Crystal record: TaNbW2Si4C8 (Cm)

This crystal was derived from HfWSi2C4 (P3m1; itself made from SiC by substitution) by replacing 50% of the Hf by Ta in an ordered pattern, then replacing Hf by Nb.

How was it computed?
The geometry is from r2SCAN (VASP, 520 eV cutoff) under symmetry constraints. Values from PBEsol (VASP) follow a separate relaxation.

Computing times, on virtual CPUs of a shared Intel Xeon server
Method | k-points | One run
r2SCAN (VASP) | 9×6×9 | not given
r2SCAN (GPAW) | 9×6×9 | 42 min on 8 CPUs
PBEsol (VASP) | 9×6×9 | not given
MGGAC (VASP) | 9×6×9 | not given
One run is the wall time to compute the 16-atom cell from scratch, at fixed geometry with those k-points, plus any analysis of its bands, orbitals and charges, which differs between methods.

The formation energy's elemental references include diamond-cubic C. The density of states is a broadened average over interpolated bands, and can be 20% or more from the value at the Fermi level itself. The k-mesh alone can make changes of about 3% in the density of states, so its trend here is hardly resolved.

Where are the atoms?
data_TaNbW2Si4C8
_symmetry_space_group_name_H-M 'Cm'
_symmetry_Int_Tables_number 8
_cell_length_a 22.765
_cell_length_b 3.149
_cell_length_c 5.453
_cell_angle_alpha 90
_cell_angle_beta 103.79
_cell_angle_gamma 90
loop_
_atom_site_label
_atom_site_fract_x
_atom_site_fract_y
_atom_site_fract_z
C1 0.3783 0 0.3796
C2 0.8776 0 0.8763
C3 0.6263 0 0.9592
C4 0.1261 0 0.4596
C5 0.2397 0 0.9057
C6 0.7388 0 0.4048
C7 0.0142 0 0.6816
C8 0.5142 0 0.1813
Si1 0.7133 0 0.046
Si2 0.2132 0 0.5461
Si3 0.0996 0 0.7664
Si4 0.5996 0 0.2663
Ta1 0.3376 0 0.0054
Nb1 0.8368 0 0.5026
W1 0.4685 0 0.4691
W2 0.9682 0 0.9687

What does the calculation predict?
Property | r2SCAN | PBEsol
Formation energy (eV/atom) | 0.035 | 0.123
Volume per atom (Å³) | 11.86 | 11.75
Density of states within 0.4 eV of E_F (states/eV per atom) | 0.31 | 0.34

It has no band gap in r2SCAN.

What is known of its stability?
At 0 K, the machine-learned potential PET-OMAD-S finds no imaginary vibration in a supercell of 64 atoms. In r2SCAN it is unstable against its elements.